Relaxed structures: Zr2Cr3Si

One point defect at a time was put into Zr2Cr3Si: Si vacancy; Zr vacancy. The perfect cell has 36 atoms. Its lattice was held, and the atoms relaxed.

A neutral Si vacancy in Zr2Cr3Si (P63/mmc), 36-atom cell, relaxed in r2SCAN:
{"group": "P-31m", "cell": {"a": 8.598, "c": 8.374}, "sites": [["Cr", "6k", 0, 0.1705, 0.7483], ["Cr", "12l", 0.1608, 0.4934, 0.7505], ["Si", "1b", 0, 0, 0.5], ["Si", "2c", "1/3", "2/3", 0], ["Si", "2d", "1/3", "2/3", 0.5], ["Zr", "6k", 0, 0.3325, 0.4348], ["Zr", "6k", 0, 0.3346, 0.0655]]}

A neutral Si vacancy in Zr2Cr3Si (P63/mmc), 36-atom cell, relaxed in PBEsol:
{"group": "P-31m", "cell": {"a": 8.522, "c": 8.321}, "sites": [["Cr", "6k", 0, 0.1695, 0.7487], ["Cr", "12l", 0.161, 0.4937, 0.7505], ["Si", "1b", 0, 0, 0.5], ["Si", "2c", "1/3", "2/3", 0], ["Si", "2d", "1/3", "2/3", 0.5], ["Zr", "6k", 0, 0.3326, 0.435], ["Zr", "6k", 0, 0.3341, 0.0653]]}

A neutral Zr vacancy in Zr2Cr3Si (P63/mmc), 36-atom cell, relaxed in r2SCAN:
{"group": "P31m", "cell": {"a": 8.598, "c": 8.374}, "sites": [["Cr", "3c", 0, 0.1665, 0.2565], ["Cr", "3c", 0, 0.5199, 0.7475], ["Cr", "6d", 0.1662, 0.3361, 0.7507], ["Cr", "6d", 0.172, 0.5112, 0.2492], ["Si", "3c", 0, 0.3379, 0.501], ["Si", "3c", 0, 0.3522, 0.0011], ["Zr", "1a", 0, 0, 0.5799], ["Zr", "2b", "1/3", "2/3", 0.5627], ["Zr", "2b", "1/3", "2/3", 0.9377], ["Zr", "3c", 0, 0.6746, 0.4335], ["Zr", "3c", 0, 0.7, 0.0552]]}

A neutral Zr vacancy in Zr2Cr3Si (P63/mmc), 36-atom cell, relaxed in PBEsol:
{"group": "P31m", "cell": {"a": 8.522, "c": 8.321}, "sites": [["Cr", "3c", 0, 0.1657, 0.2562], ["Cr", "3c", 0, 0.5193, 0.7478], ["Cr", "6d", 0.1656, 0.3357, 0.7507], ["Cr", "6d", 0.1714, 0.5105, 0.2491], ["Si", "3c", 0, 0.338, 0.5007], ["Si", "3c", 0, 0.3509, 0.0011], ["Zr", "1a", 0, 0, 0.5795], ["Zr", "2b", "1/3", "2/3", 0.5634], ["Zr", "2b", "1/3", "2/3", 0.9373], ["Zr", "3c", 0, 0.6742, 0.4333], ["Zr", "3c", 0, 0.6979, 0.0557]]}
